Relaxed structures: BeCd2ZnS4

A uniaxial stress strained BeCd2ZnS4 along [11-20]. Positive strain is tensile. Indices refer to the conventional cell of the ordered crystal (R3m). The atoms and the rest of the lattice relaxed, so that the only stress is the imposed one.

BeCd2ZnS4 (R3m), -2.4% uniaxial strain along [11-20], relaxed in r2SCAN:
{"group": "Cm", "cell": {"a": 6.778, "b": 3.776, "c": 13.202, "beta": 99.21}, "sites": [["Be", "2a", 0.0077, 0.5, 0.5062], ["Cd", "2a", 0.2514, 0.5, 0.2628], ["Cd", "2a", 0.4917, 0.5, 0.9846], ["S", "2a", 0.184, 0, 0.5534], ["S", "2a", 0.1918, 0.5, 0.0716], ["S", "2a", 0.4311, 0.5, 0.7925], ["S", "2a", 0.4511, 0, 0.3479], ["Zn", "2a", 0.2412, 0, 0.7312]]}

BeCd2ZnS4 (R3m), -2.4% uniaxial strain along [11-20], relaxed in PBEsol:
{"group": "Cm", "cell": {"a": 6.721, "b": 3.747, "c": 13.091, "beta": 99.18}, "sites": [["Be", "2a", 0.0058, 0.5, 0.5069], ["Cd", "2a", 0.2512, 0.5, 0.2626], ["Cd", "2a", 0.4921, 0.5, 0.9847], ["S", "2a", 0.1845, 0, 0.5527], ["S", "2a", 0.192, 0.5, 0.0715], ["S", "2a", 0.4319, 0.5, 0.7926], ["S", "2a", 0.4507, 0, 0.3477], ["Zn", "2a", 0.2419, 0, 0.7313]]}

BeCd2ZnS4 (R3m), -1.2% uniaxial strain along [11-20], relaxed in r2SCAN:
{"group": "Cm", "cell": {"a": 6.738, "b": 3.822, "c": 13.187, "beta": 99.48}, "sites": [["Be", "2a", 0.0048, 0.5, 0.5062], ["Cd", "2a", 0.253, 0.5, 0.263], ["Cd", "2a", 0.4934, 0.5, 0.985], ["S", "2a", 0.1842, 0, 0.5532], ["S", "2a", 0.191, 0.5, 0.0714], ["S", "2a", 0.4309, 0.5, 0.7923], ["S", "2a", 0.4501, 0, 0.3476], ["Zn", "2a", 0.2426, 0, 0.7314]]}

BeCd2ZnS4 (R3m), -1.2% uniaxial strain along [11-20], relaxed in PBEsol:
{"group": "Cm", "cell": {"a": 6.685, "b": 3.793, "c": 13.074, "beta": 99.47}, "sites": [["Be", "2a", 0.004, 0.5, 0.5069], ["Cd", "2a", 0.2528, 0.5, 0.2629], ["Cd", "2a", 0.4936, 0.5, 0.9851], ["S", "2a", 0.1843, 0, 0.5525], ["S", "2a", 0.1911, 0.5, 0.0713], ["S", "2a", 0.4313, 0.5, 0.7924], ["S", "2a", 0.4499, 0, 0.3474], ["Zn", "2a", 0.2429, 0, 0.7316]]}

BeCd2ZnS4 (R3m), +1.2% uniaxial strain along [11-20], relaxed in r2SCAN:
{"group": "Cm", "cell": {"a": 6.663, "b": 3.915, "c": 13.156, "beta": 100.07}, "sites": [["Be", "2a", 0.4995, 0, 0.5061], ["Cd", "2a", 0.2559, 0.5, 0.2636], ["Cd", "2a", 0.4968, 0.5, 0.9857], ["S", "2a", 0.1844, 0, 0.5529], ["S", "2a", 0.1896, 0.5, 0.0709], ["S", "2a", 0.4305, 0.5, 0.792], ["S", "2a", 0.4481, 0, 0.3468], ["Zn", "2a", 0.2451, 0, 0.732]]}

BeCd2ZnS4 (R3m), +1.2% uniaxial strain along [11-20], relaxed in PBEsol:
{"group": "Cm", "cell": {"a": 6.614, "b": 3.885, "c": 13.04, "beta": 100.09}, "sites": [["Be", "2a", 0.0007, 0.5, 0.5068], ["Cd", "2a", 0.256, 0.5, 0.2635], ["Cd", "2a", 0.4966, 0.5, 0.9859], ["S", "2a", 0.184, 0, 0.5521], ["S", "2a", 0.1895, 0.5, 0.0708], ["S", "2a", 0.4302, 0.5, 0.7921], ["S", "2a", 0.4481, 0, 0.3466], ["Zn", "2a", 0.2449, 0, 0.7322]]}

BeCd2ZnS4 (R3m), +2.4% uniaxial strain along [11-20], relaxed in r2SCAN:
{"group": "Cm", "cell": {"a": 6.628, "b": 3.961, "c": 13.139, "beta": 100.39}, "sites": [["Be", "2a", 0.4971, 0, 0.5059], ["Cd", "2a", 0.2573, 0.5, 0.2639], ["Cd", "2a", 0.4984, 0.5, 0.9862], ["S", "2a", 0.1845, 0, 0.5527], ["S", "2a", 0.189, 0.5, 0.0706], ["S", "2a", 0.4304, 0.5, 0.7919], ["S", "2a", 0.447, 0, 0.3464], ["Zn", "2a", 0.2463, 0, 0.7323]]}

BeCd2ZnS4 (R3m), +2.4% uniaxial strain along [11-20], relaxed in PBEsol:
{"group": "Cm", "cell": {"a": 6.58, "b": 3.931, "c": 13.022, "beta": 100.43}, "sites": [["Be", "2a", 0.4991, 0, 0.5067], ["Cd", "2a", 0.2575, 0.5, 0.2638], ["Cd", "2a", 0.4981, 0.5, 0.9863], ["S", "2a", 0.1839, 0, 0.552], ["S", "2a", 0.1886, 0.5, 0.0705], ["S", "2a", 0.4297, 0.5, 0.792], ["S", "2a", 0.4472, 0, 0.3461], ["Zn", "2a", 0.2458, 0, 0.7325]]}

BeCd2ZnS4 (R3m), +2.4% uniaxial strain along [11-20], other dimensions held, relaxed in r2SCAN:
{"group": "Cm", "cell": {"a": 6.701, "b": 3.961, "c": 13.172, "beta": 99.76}, "sites": [["Be", "2a", 0.0024, 0.5, 0.4945], ["Cd", "2a", 0.0023, 0, 0.0135], ["Cd", "2a", 0.241, 0, 0.7359], ["S", "2a", 0.0513, 0.5, 0.6539], ["S", "2a", 0.0708, 0, 0.2079], ["S", "2a", 0.3117, 0, 0.9294], ["S", "2a", 0.3154, 0.5, 0.4472], ["Zn", "2a", 0.2551, 0.5, 0.2677]]}

BeCd2ZnS4 (R3m), +2.4% uniaxial strain along [11-20], other dimensions held, relaxed in PBEsol:
{"group": "Cm", "cell": {"a": 6.649, "b": 3.931, "c": 13.057, "beta": 99.77}, "sites": [["Be", "2a", 0.0008, 0.5, 0.4937], ["Cd", "2a", 0.0023, 0, 0.0133], ["Cd", "2a", 0.241, 0, 0.7361], ["S", "2a", 0.0513, 0.5, 0.6542], ["S", "2a", 0.0712, 0, 0.2078], ["S", "2a", 0.3118, 0, 0.9296], ["S", "2a", 0.3162, 0.5, 0.4479], ["Zn", "2a", 0.2554, 0.5, 0.2675]]}
